TiMnPd6Zn8 (I4/mmm)

TiMnPd6Zn8 was modelled from MnPd3Zn4 (P4/mmm) by replacing 50% of the Mn by Ti in an ordered pattern.

r2SCAN: meta-GGA DFT (VASP), gave the structure
SevenNet-0: machine-learned potential, relaxed for itself

Computing times, on virtual CPUs of a shared Intel Xeon server
Method | k-points | One run
r2SCAN (VASP) | 7×7×7 | not given
SevenNet-0 | n/a | under 1 s on 1 CPU
PBEsol+DMFT (w2dynamics) | 8×8×8 | 13 min on 16 CPUs
One run is the wall time to compute the 16-atom cell from scratch, at fixed geometry with those k-points, plus any analysis of its bands, orbitals and charges, which differs between methods. DMFT's k-points and times are for primitive cells, which can have fewer atoms, and one run covers its bands and all the iterations of its loop.

r2SCAN tends to overstate a metal's moments. The formation energy's elemental references include antiferromagnetic fcc Mn. The spins were started parallel, and another order may lie lower.

Property | Method and value
Formation energy (eV/atom) | SevenNet-0 gives −0.457
Volume per atom (Å³) | SevenNet-0 gives 14.48

Dynamical mean-field theory (PBEsol+DMFT in w2dynamics; U = 6 eV and J = 0.76 eV on Mn d; U = 3.7 eV and J = 0.57 eV on Ti d) describes the paramagnet at 600 K. Such results depend on U and J. The paramagnet is a bad metal, in which d electrons of Mn scatter too strongly to form quasiparticles, so it has no mass enhancement. It has unscreened d moments of up to 3.3 μB.

At 0 K, SevenNet-0 finds almost no stiffness against one strain. Its r2SCAN energy of mixing from MnPd3Zn4 and TiPd3Zn4 in the P4/mmm structure is −6 meV/atom.

The crystal is tetragonal (I4/mmm). Its primitive cell in extended XYZ format, in Å:
16
Lattice="3.0614 -3.0614 0 3.0614 3.0614 0 -3.0614 0 12.1612" pbc="T T T"
Ti 0 0 0
Mn 3.061 0 0
Zn 1.531 1.531 1.617
Zn 1.531 -1.531 1.617
Zn 1.531 1.531 10.544
Zn 1.531 -1.531 10.544
Zn 1.531 1.531 4.575
Zn 1.531 -1.531 4.575
Zn 1.531 1.531 7.586
Zn 1.531 -1.531 7.586
Pd 0 0 6.086
Pd 3.061 0 6.075
Pd 0 0 3.087
Pd 3.061 0 3.086
Pd 0 0 9.075
Pd 3.061 0 9.074